Relaxed structures: AuSn2

In AuSn2, one Sn atom in 16 (site 1 of 2) was replaced by In or Sb. All runs used one cell of 24 atoms, in which the atoms and the lattice relaxed.

In substituting for Sn (site 1 of 2) in AuSn2 (Pbca), 1 in 16, relaxed in PBE (VASP):
24
Lattice="7.0671 -0.0372 0.0077 -0.0374 7.1331 -0.0045 0.0123 -0.007 12.1657" pbc="T T T"
Sn 4.549 5.283 1.03
Sn 6.035 1.711 1.065
Au 3.466 2.724 1.444
Au 0.058 6.311 1.453
Sn 2.65 0.124 2.124
Sn 0.937 3.709 2.123
Sn 6.203 0.108 3.991
In 4.503 3.702 3.977
Au 3.623 6.304 4.639
Au 7.039 2.703 4.657
Sn 2.541 1.729 5.029
Sn 1.055 5.31 5.046
Sn 5.996 1.782 7.121
Sn 4.525 5.358 7.124
Au 3.431 0.795 7.548
Au 0.023 4.383 7.528
Sn 2.557 3.401 8.184
Sn 0.846 6.988 8.18
Sn 6.088 3.367 10.057
Sn 4.395 6.962 10.056
Au 6.975 0.776 10.72
Au 3.553 4.366 10.708
Sn 2.476 1.796 11.111
Sn 0.981 5.371 11.111

Sb substituting for Sn (site 1 of 2) in AuSn2 (Pbca), 1 in 16, relaxed in PBE (VASP):
24
Lattice="7.0404 0.0025 -0.0087 0.0025 7.1798 0.0028 -0.0142 0.0046 12.1082" pbc="T T T"
Sn 6.027 1.763 1.048
Sn 4.55 5.364 1.039
Au 3.447 2.763 1.429
Au 0.072 6.358 1.446
Sn 2.594 0.16 2.087
Sn 0.921 3.762 2.09
Sn 6.102 0.19 3.941
Sb 4.426 3.767 3.931
Au 6.956 2.786 4.608
Au 3.576 6.371 4.617
Sn 2.485 1.768 4.989
Sn 0.994 5.373 5.005
Sn 6.019 1.83 7.126
Sn 4.543 5.421 7.125
Au 3.442 0.828 7.487
Au 0.071 4.403 7.503
Sn 2.6 3.427 8.153
Sn 0.92 7.003 8.158
Sn 6.117 3.42 10.008
Sn 4.432 7.016 10.009
Au 6.96 0.817 10.661
Au 3.589 4.406 10.67
Sn 2.488 1.829 11.046
Sn 1.015 5.416 11.053
